Relaxed structures: TiS3

In TiS3, one S atom in 24 (site 3 of 3) was replaced by Be, Cr or Pb. All runs used one cell of 32 atoms, in which the atoms and the lattice relaxed.

Be substituting for S (site 3 of 3) in TiS3 (P21/m), 1 in 24, spin-polarized, relaxed in r2SCAN+rVV10:
32
Lattice="-4.9436 6.7552 -0.008 -4.9436 -6.7552 -0.008 3.7995 0 8.657" pbc="T T T"
Be -6.754 2.533 0.995
S -3.197 -2.681 1.641
S -5.596 -2.464 1.582
S -2.978 0.771 1.576
S -0.652 0.775 1.59
S -8.141 0.992 1.633
S -2.978 4.295 1.576
S -5.379 0.987 1.667
S -5.379 4.08 1.667
Ti -4.532 -4.222 2.937
Ti -4.041 2.533 2.935
Ti -4.276 -0.847 3
Ti 0.668 -0.841 3.008
S -1.809 -0.889 3.989
S -6.752 -0.8 3.981
S -1.825 2.533 3.999
S -4.209 -2.558 4.786
S -4.344 0.86 4.791
S 0.735 0.869 4.794
S -4.344 4.206 4.791
Ti -1.804 -2.409 5.824
Ti -6.748 0.72 5.816
Ti -1.826 0.853 5.755
Ti -1.826 4.213 5.755
S -0.748 -4.222 7.098
S -2.789 -4.222 7.223
S -0.755 2.533 7.194
S -5.745 -0.887 7.294
S 2.105 -0.877 7.303
S -2.838 -0.812 7.295
S -0.802 -0.802 7.302
S -2.791 2.533 7.454

Be substituting for S (site 3 of 3) in TiS3 (P21/m), 1 in 24, spin-polarized, relaxed in rVV10:
32
Lattice="-5.0116 6.8261 -0.0164 -5.0116 -6.8261 -0.0164 3.8664 0 8.75" pbc="T T T"
Be -6.838 2.56 0.986
S -3.221 -2.713 1.649
S -5.66 -2.487 1.582
S -3.007 0.776 1.578
S -0.648 0.78 1.599
S -8.233 1.007 1.632
S -3.007 4.344 1.578
S -5.448 1.003 1.674
S -5.448 4.117 1.674
Ti -4.585 -4.266 2.956
Ti -4.324 -0.856 3.018
Ti 0.688 -0.85 3.035
Ti -4.085 2.56 2.954
S -1.824 -0.9 4.029
S -6.836 -0.806 4.013
S -1.843 2.56 4.039
S -4.255 -2.585 4.826
S -4.397 0.87 4.832
S 0.756 0.878 4.842
S -4.397 4.25 4.832
Ti -1.849 0.856 5.812
Ti -1.849 4.263 5.812
Ti -1.826 -2.432 5.887
Ti -6.837 0.725 5.871
S -0.754 -4.266 7.162
S -2.826 -4.266 7.296
S -0.758 2.56 7.252
S -5.824 -0.9 7.367
S 2.131 -0.888 7.386
S -2.88 -0.819 7.369
S -0.812 -0.807 7.384
S -2.826 2.56 7.532

Cr substituting for S (site 3 of 3) in TiS3 (P21/m), 1 in 24, spin-polarized, relaxed in r2SCAN+rVV10:
32
Lattice="-5.131 6.7515 0.0179 -5.131 -6.7515 0.0179 3.8985 0 8.5967" pbc="T T T"
S -5.976 -2.438 1.591
S -2.978 0.749 1.571
S -0.845 0.75 1.573
S -2.978 4.314 1.571
S -3.438 -2.63 1.652
S -8.569 0.942 1.67
S -5.515 0.939 1.681
S -5.515 4.124 1.681
Cr -7.043 2.532 2.201
Ti -4.829 -4.22 2.845
Ti -4.108 2.532 2.845
Ti -4.463 -0.845 2.988
Ti 0.668 -0.843 2.97
S -1.901 -0.916 3.961
S -7.032 -0.772 3.979
S -1.902 2.532 3.963
S 0.685 0.874 4.744
S -4.446 -2.562 4.762
S -4.47 0.872 4.764
S -4.47 4.191 4.764
Ti -1.897 0.851 5.709
Ti -1.897 4.212 5.709
Ti -1.903 -2.43 5.752
Ti -7.033 0.742 5.77
S -2.909 -4.22 7.114
S -0.855 -4.22 7.053
S -6.001 -0.863 7.23
S 2.213 -0.875 7.2
S -2.918 -0.813 7.218
S -0.87 -0.825 7.212
S -2.897 2.532 7.226
S -0.852 2.532 7.167

Cr substituting for S (site 3 of 3) in TiS3 (P21/m), 1 in 24, spin-polarized, relaxed in rVV10:
32
Lattice="-5.1826 6.8222 0.0149 -5.1826 -6.8222 0.0149 3.943 0 8.679" pbc="T T T"
S -6.029 -2.465 1.587
S -3.009 0.759 1.566
S -0.847 0.76 1.572
S -3.009 4.357 1.566
S -3.454 -2.657 1.656
S -5.584 0.949 1.691
S -8.636 0.952 1.671
S -5.584 4.167 1.691
Cr -7.112 2.558 2.208
Ti -4.87 -4.264 2.859
Ti -4.153 2.558 2.862
Ti -4.505 -0.855 3.013
Ti 0.678 -0.851 2.998
S -1.917 -0.926 4
S -7.099 -0.78 4.015
S -1.918 2.558 4.002
S -4.483 -2.59 4.803
S -4.517 0.881 4.806
S 0.699 0.885 4.788
S -4.517 4.235 4.806
Ti -1.918 -2.45 5.814
Ti -7.101 0.745 5.829
Ti -1.913 0.862 5.77
Ti -1.913 4.254 5.77
S -0.854 -4.264 7.115
S -2.939 -4.264 7.182
S -0.853 2.558 7.244
S -6.055 -0.876 7.306
S 2.23 -0.888 7.28
S -2.953 -0.818 7.295
S -0.873 -0.83 7.291
S -2.929 2.558 7.301

Pb substituting for S (site 3 of 3) in TiS3 (P21/m), 1 in 24, spin-polarized, relaxed in r2SCAN+rVV10:
32
Lattice="-5.0883 6.7518 -0.0597 -5.0883 -6.7518 -0.0597 4.0003 0 8.9086" pbc="T T T"
S -8.568 0.875 1.396
S -3.48 -2.563 1.455
S -5.537 -2.387 1.492
S -3.302 0.759 1.496
S -3.302 4.305 1.496
S -0.448 0.699 1.551
S -5.36 0.914 1.591
S -5.36 4.15 1.591
Ti -4.612 -4.22 2.85
Ti -4.372 -0.85 3.046
Ti -4.134 2.532 3.014
Ti 0.717 -0.838 3.106
Pb -1.949 -4.22 3.629
S -6.883 -0.699 3.921
S -1.813 2.532 3.93
S -1.795 -0.989 3.98
S -4.321 -2.579 4.775
S -4.346 0.846 4.837
S 0.767 0.891 4.834
S -4.346 4.218 4.837
Ti -1.805 0.862 5.728
Ti -1.805 4.202 5.728
Ti -6.828 0.767 5.895
Ti -1.74 -2.455 5.955
S -0.778 2.532 7.222
S -2.791 -4.22 7.335
S -5.836 -0.947 7.262
S -2.793 -0.775 7.346
S -0.747 -0.741 7.321
S -2.809 2.532 7.253
S -0.74 -4.22 7.351
S 2.295 -0.913 7.405

Pb substituting for S (site 3 of 3) in TiS3 (P21/m), 1 in 24, spin-polarized, relaxed in rVV10:
32
Lattice="-5.1483 6.8277 -0.0831 -5.1483 -6.8277 -0.0831 4.0879 0 8.9649" pbc="T T T"
S -8.627 0.893 1.348
S -3.479 -2.599 1.431
S -5.571 -2.413 1.461
S -0.422 0.706 1.544
S -3.282 0.763 1.471
S -5.377 0.928 1.546
S -5.377 4.192 1.546
S -3.282 4.358 1.471
Ti -4.649 -4.267 2.836
Ti -4.39 -0.857 3.028
Ti -4.14 2.56 2.984
Ti 0.758 -0.85 3.111
Pb -1.928 -4.267 3.616
S -6.946 -0.714 3.908
S -1.813 2.56 3.944
S -1.797 -0.993 3.991
S -4.357 -2.602 4.783
S -4.382 0.861 4.835
S -4.382 4.26 4.835
S 0.791 0.895 4.866
Ti -1.818 0.868 5.76
Ti -1.818 4.252 5.76
Ti -6.915 0.772 5.905
Ti -1.767 -2.479 5.988
S -5.899 -0.958 7.278
S -2.845 2.56 7.291
S -0.783 2.56 7.266
S -2.835 -4.267 7.368
S -0.751 -4.267 7.381
S -2.828 -0.78 7.391
S -0.751 -0.749 7.361
S 2.32 -0.927 7.474
